ScLuIn2O6 (I-42m)

This crystal was modelled from LaLuAl2O6 (I-42m; itself made from LaAlO3 by substitution) by replacing La by Sc, then replacing Al by In.

Structure relaxed by r2SCAN in the program VASP. Relaxed separately: PBEsol (VASP) and the machine-learned potential SevenNet-l3i5+D3(BJ).

Computing times, on virtual CPUs of a shared server
Method | k-points | One run
r2SCAN (VASP) | 7×7×7 | not given
r2SCAN (GPAW) | 7×7×7 | 4.9 min on 8 CPUs
PBEsol (VASP) | 7×7×7 | not given
SCAN (VASP) | 7×7×7 | not given
SevenNet-l3i5+D3(BJ) | n/a | 1.2 s on 1 CPU
One run is the wall time to compute the 10-atom cell from scratch, at fixed geometry with those k-points, plus any analysis of its bands, orbitals and charges, which differs between methods.

A machine-learned potential finds that this structure, once disturbed, distorts and gains at least 401 meV per atom.

Band gap (eV): r2SCAN gives 2.26, PBEsol gives 1.67
Formation energy (eV/atom): r2SCAN gives −2.360, PBEsol gives −2.148, SevenNet-l3i5+D3(BJ) gives −2.166
Volume per atom (Å³): r2SCAN gives 12.83, PBEsol gives 12.73, SevenNet-l3i5+D3(BJ) gives 12.82
Harmonic-mean electron mass (m_e): r2SCAN gives 1.128, PBEsol gives 0.354
Harmonic-mean hole mass (m_e): r2SCAN gives 0.79, PBEsol gives 0.79

In r2SCAN the gap is nearly direct; the valence edge is mainly O p and In d; the conduction edge is mainly Sc d.

At 0 K, SevenNet-l3i5+D3(BJ) finds it unstable, with imaginary vibration at the zone centre (down to 322i cm⁻¹).

data_ScLuIn2O6
_symmetry_space_group_name_H-M 'I-42m'
_symmetry_Int_Tables_number 121
_cell_length_a 5.707
_cell_length_b 5.707
_cell_length_c 7.881
_cell_angle_alpha 90
_cell_angle_beta 90
_cell_angle_gamma 90
loop_
_atom_site_label
_atom_site_fract_x
_atom_site_fract_y
_atom_site_fract_z
O1 0.3475 0.3475 0.2361
O2 0 0.5 0
In1 0 0.5 0.25
Sc1 0 0 0.5
Lu1 0 0 0

Lu has 4 O at 2.42 Å; Sc has 4 O at 2.23 Å; In has 6 O at 1.97 to 2.17 Å.